Relaxed structures: In4AlAsP4

One point defect at a time was put into In4AlAsP4: Al-on-In antisite (site 3 of 4); Al-on-P antisite (site 1 of 4); Li interstitial. The perfect cell has 30 atoms. Its lattice was held, and the atoms relaxed.

In4AlAsP4 (Cm), relaxed in r2SCAN (VASP):
{"group": "Cm", "cell": {"a": 7.17, "b": 4.139, "c": 17.101, "beta": 98.03}, "sites": [["Al", "2a", 0.4002, 0, 0.2005], ["As", "2a", 0.2497, 0, 0.7486], ["In", "2a", 0.0029, 0, 0.0092], ["In", "2a", 0.1025, 0.5, 0.807], ["In", "2a", 0.1976, 0, 0.5934], ["In", "2a", 0.2972, 0.5, 0.3913], ["P", "2a", 0.0537, 0, 0.161], ["P", "2a", 0.1523, 0.5, 0.9574], ["P", "2a", 0.3471, 0.5, 0.5419], ["P", "2a", 0.4467, 0, 0.3397]]}

In4AlAsP4 (Cm), relaxed in PBEsol (VASP):
{"group": "Cm", "cell": {"a": 7.148, "b": 4.127, "c": 17.032, "beta": 98.04}, "sites": [["Al", "2a", 0.4001, 0, 0.2001], ["As", "2a", 0.2496, 0, 0.7486], ["In", "2a", 0.0029, 0, 0.0093], ["In", "2a", 0.1025, 0.5, 0.8072], ["In", "2a", 0.1977, 0, 0.5932], ["In", "2a", 0.2972, 0.5, 0.3913], ["P", "2a", 0.0537, 0, 0.1611], ["P", "2a", 0.1523, 0.5, 0.9575], ["P", "2a", 0.3472, 0.5, 0.5419], ["P", "2a", 0.4468, 0, 0.3399]]}

A neutral Al-on-In antisite (site 3 of 4) in In4AlAsP4 (Cm), 30-atom cell, relaxed in r2SCAN (VASP):
30
Lattice="-6.2092 -3.5849 0 -6.2092 3.5849 0 2.0697 -1.195 -16.9333" pbc="T T T"
In -6.205 -1.192 -16.793
In -2.07 -1.2 -16.793
In -4.145 2.393 -16.784
P -6.206 -1.194 -14.212
P -2.069 -1.198 -14.212
P -4.142 2.391 -14.198
Al -4.139 -2.385 -13.521
Al -6.214 1.192 -13.521
Al -2.065 1.192 -13.527
P -4.139 -2.374 -11.155
P -6.223 1.187 -11.155
P -2.055 1.187 -11.16
In -8.297 -0.012 -10.266
In -4.139 0.022 -10.266
In 0.018 -0.011 -10.266
P -8.386 -0.061 -7.699
P 0.105 -0.061 -7.698
P -4.14 0.123 -7.699
In -6.21 -1.194 -6.879
In -2.07 -1.195 -6.879
Al -4.14 2.39 -6.915
As -4.138 2.389 -4.425
As -6.208 -1.194 -4.251
As -2.07 -1.196 -4.251
In -4.14 -2.428 -3.308
In -6.176 1.215 -3.308
In -2.1 1.213 -3.308
P -4.142 -2.401 -0.749
P -6.201 1.202 -0.749
P -2.078 1.2 -0.75

A neutral Al-on-In antisite (site 3 of 4) in In4AlAsP4 (Cm), 30-atom cell, relaxed in PBEsol (VASP):
30
Lattice="-6.1906 -3.5741 0 -6.1906 3.5741 0 2.0635 -1.1914 -16.8645" pbc="T T T"
In -6.187 -1.188 -16.723
In -2.065 -1.196 -16.723
In -4.133 2.386 -16.714
P -6.188 -1.19 -14.154
P -2.063 -1.194 -14.154
P -4.129 2.384 -14.14
Al -4.127 -2.378 -13.473
Al -6.195 1.189 -13.473
Al -2.059 1.189 -13.479
P -4.127 -2.367 -11.107
P -6.204 1.183 -11.107
P -2.049 1.183 -11.111
In -8.272 -0.011 -10.226
In -4.126 0.021 -10.226
In 0.017 -0.01 -10.226
P -8.355 -0.057 -7.67
P 0.099 -0.057 -7.67
P -4.128 0.116 -7.67
In -6.191 -1.191 -6.856
In -2.064 -1.191 -6.856
Al -4.128 2.383 -6.891
As -4.125 2.381 -4.402
As -6.189 -1.191 -4.235
As -2.063 -1.193 -4.235
In -4.127 -2.421 -3.289
In -6.157 1.21 -3.289
In -2.093 1.208 -3.289
P -4.13 -2.393 -0.743
P -6.183 1.199 -0.743
P -2.072 1.196 -0.743

A neutral Al-on-P antisite (site 1 of 4) in In4AlAsP4 (Cm), 30-atom cell, relaxed in r2SCAN (VASP):
30
Lattice="-6.2092 -3.5849 0 -6.2092 3.5849 0 2.0697 -1.195 -16.9333" pbc="T T T"
In -4.143 2.392 -16.846
In -6.211 -1.194 -16.746
In -2.071 -1.194 -16.746
P -6.207 -1.197 -14.2
P -2.066 -1.196 -14.2
Al -4.137 2.389 -14.084
Al -4.136 -2.249 -13.574
Al -6.329 1.122 -13.574
Al -1.942 1.121 -13.574
P -4.141 -2.386 -11.186
P -6.213 1.194 -11.186
P -2.067 1.193 -11.188
In -8.282 -0.002 -10.316
In -4.139 0.003 -10.316
In 0.002 -0.001 -10.312
P -8.281 0.001 -7.752
P -4.141 0.002 -7.752
P 0.001 -0.001 -7.75
In -6.21 -1.194 -6.891
In -2.071 -1.195 -6.891
In -4.139 2.39 -6.886
As -6.208 -1.201 -4.254
As -2.064 -1.193 -4.254
As -4.146 2.394 -4.252
In -4.135 -2.388 -3.268
In -6.209 1.19 -3.268
In -2.072 1.197 -3.269
P -4.127 -2.382 -0.721
P -6.21 1.18 -0.721
P -2.088 1.205 -0.723

A neutral Al-on-P antisite (site 1 of 4) in In4AlAsP4 (Cm), 30-atom cell, relaxed in PBEsol (VASP):
30
Lattice="-6.1906 -3.5741 0 -6.1906 3.5741 0 2.0635 -1.1914 -16.8645" pbc="T T T"
In -6.191 -1.191 -16.684
In -2.064 -1.191 -16.684
In -4.13 2.385 -16.747
P -6.188 -1.194 -14.146
P -2.06 -1.192 -14.146
Al -4.124 2.381 -14.008
Al -4.123 -2.241 -13.532
Al -6.311 1.117 -13.532
Al -1.934 1.117 -13.532
P -4.129 -2.381 -11.142
P -6.193 1.192 -11.142
P -2.063 1.191 -11.146
In -8.257 -0.001 -10.277
In -4.128 0.002 -10.277
In -0.001 0 -10.272
P -8.257 0.002 -7.723
P -4.13 0.002 -7.723
P 0.001 0 -7.72
In -6.192 -1.189 -6.866
In -2.066 -1.191 -6.866
In -4.127 2.383 -6.862
As -6.189 -1.197 -4.236
As -2.058 -1.19 -4.236
As -4.131 2.385 -4.236
In -4.124 -2.382 -3.247
In -6.189 1.189 -3.247
In -2.063 1.191 -3.248
P -4.119 -2.378 -0.712
P -6.191 1.182 -0.712
P -2.077 1.199 -0.713

A neutral Li interstitial in In4AlAsP4 (Cm), 30-atom cell, relaxed in r2SCAN (VASP):
31
Lattice="-6.2092 -3.5849 0 -6.2092 3.5849 0 2.0697 -1.195 -16.9333" pbc="T T T"
In -6.225 -1.216 -16.797
In -2.086 -1.213 -16.791
In -4.157 2.369 -16.791
P -6.233 -1.211 -14.242
P -2.098 -1.205 -14.237
P -4.17 2.375 -14.237
Al -4.168 -2.403 -13.602
Al -6.246 1.18 -13.6
Al -2.101 1.19 -13.6
P -4.19 -2.391 -11.246
P -6.268 1.19 -11.243
P -2.121 1.204 -11.243
In -8.34 0.006 -10.386
In -4.194 0.004 -10.426
In -0.056 0.001 -10.426
P -4.183 -0.003 -7.87
P -0.045 -0.005 -7.87
P -8.324 -0.003 -7.79
In -6.211 -1.223 -7.019
In -2.119 -1.139 -7.008
In -4.238 2.36 -7.008
Li -8.306 -0.014 -5.222
As -6.21 -1.224 -4.337
As -2.085 -1.199 -4.326
As -4.169 2.361 -4.326
In -4.162 -2.406 -3.243
In -6.226 1.173 -3.25
In -2.085 1.176 -3.25
P -4.154 -2.411 -0.731
P -6.219 1.173 -0.738
P -2.082 1.17 -0.738

A neutral Li interstitial in In4AlAsP4 (Cm), 30-atom cell, relaxed in PBEsol (VASP):
31
Lattice="-6.1906 -3.5741 0 -6.1906 3.5741 0 2.0635 -1.1914 -16.8645" pbc="T T T"
In -6.211 -1.209 -16.728
In -2.085 -1.207 -16.725
In -4.15 2.364 -16.725
P -6.216 -1.206 -14.182
P -2.092 -1.201 -14.179
P -4.158 2.368 -14.179
Al -4.155 -2.396 -13.556
Al -6.226 1.177 -13.554
Al -2.094 1.185 -13.554
P -4.172 -2.386 -11.195
P -6.243 1.184 -11.193
P -2.109 1.196 -11.193
In -4.175 0.001 -10.379
In -0.05 -0.003 -10.379
In -8.308 0.002 -10.347
P -8.295 -0.006 -7.763
P -4.167 -0.005 -7.832
P -0.041 -0.007 -7.832
In -6.19 -1.221 -6.993
In -2.107 -1.143 -6.984
In -4.217 2.352 -6.984
Li -8.283 -0.013 -5.21
As -6.186 -1.224 -4.319
As -2.084 -1.183 -4.309
As -4.17 2.352 -4.309
In -4.141 -2.404 -3.228
In -6.223 1.165 -3.236
In -2.082 1.188 -3.236
P -4.147 -2.401 -0.723
P -6.208 1.173 -0.73
P -2.082 1.171 -0.73
